Computed properties of TeSe3O12 (P2)

TeSe3O12 was built from TeO3 (Pnna) by replacing 75% of the Te by Se in an ordered pattern.

Method
Structure relaxed by r2SCAN in a DFT program. Also run on that structure: the hybrid HSE06. Relaxed separately: PBEsol.

Computing times, on virtual CPUs of a shared Intel Xeon server
Method | k-points | One run
r2SCAN | 5×5×3 | 3.6 min on 1 CPU
PBEsol | 5×5×3 | 2.1 min on 1 CPU
HSE06 | 3×3×2 | 3.7 min on 1 CPU
One run is the wall time to compute the 16-atom cell from scratch, at fixed geometry with those k-points, plus any analysis of its bands, orbitals and charges, which differs between methods.

Spin-orbit coupling is left out of the properties listed below, though the crystal holds Te.

Properties
Property | r2SCAN | HSE06 | PBEsol
Band gap (eV) | 1.64 | 2.85 | 1.02
Formation energy (eV/atom) | −0.421 | n/a | −0.488
Volume per atom (Å³) | 11.03 | n/a | 11.21
Mean static permittivity | 12.7 | n/a | n/a
Harmonic-mean electron mass (m_e) | 0.437 | n/a | n/a

In r2SCAN the gap is direct; the valence edge is mainly O p; the conduction edge is mainly O p and Se s. The machine-learned potential MACE-MPA-0 disagrees on the volume per atom, giving 12.11 Å³.

Stability
At 0 K, r2SCAN finds no imaginary vibration at the zone centre. Its r2SCAN energy of mixing from TeO3 and SeO3 in the Pnna structure is +9 meV/atom.

Structure
The crystal is monoclinic, P2 (No. 3), with a = 4.605 Å, b = 7.968 Å, c = 4.812 Å, β = 91.3°. Its sites are O 2e (0.237, 0.760, 0.148), 2e (0.254, 0.246, 0.650), 2e (0.210, 0.079, 0.193), 2e (0.211, 0.930, 0.694), 2e (0.285, 0.416, 0.192), 2e (0.279, 0.567, 0.663); Se 1a (0, 0.916, 0), 1b (0, 0.095, 1/2), 1d (1/2, 0.399, 1/2); Te 1c (1/2, 0.597, 0). Te has 6 O at 1.91 to 1.99 Å; Se has 6 O at 1.77 to 1.88 Å.